Relaxed structures: Ge2SSe

Hydrostatic pressure was applied to Ge2SSe. The atoms and the lattice relaxed at each pressure.

Ge2SSe (R-3m), at 0.5 GPa, relaxed in PBEsol (VASP):
{"group": "R-3m", "cell": {"a": 3.847, "c": 18.811}, "sites": [["Ge", "6c", 0, 0, 0.2463], ["S", "3b", 0, 0, 0.5], ["Se", "3a", 0, 0, 0]]}

Ge2SSe (R-3m), at 1 GPa, relaxed in PBEsol (VASP):
{"group": "R-3m", "cell": {"a": 3.838, "c": 18.769}, "sites": [["Ge", "6c", 0, 0, 0.2463], ["S", "3b", 0, 0, 0.5], ["Se", "3a", 0, 0, 0]]}

Ge2SSe (R-3m), at 2 GPa, relaxed in PBEsol (VASP):
{"group": "R-3m", "cell": {"a": 3.821, "c": 18.693}, "sites": [["Ge", "6c", 0, 0, 0.2462], ["S", "3b", 0, 0, 0.5], ["Se", "3a", 0, 0, 0]]}
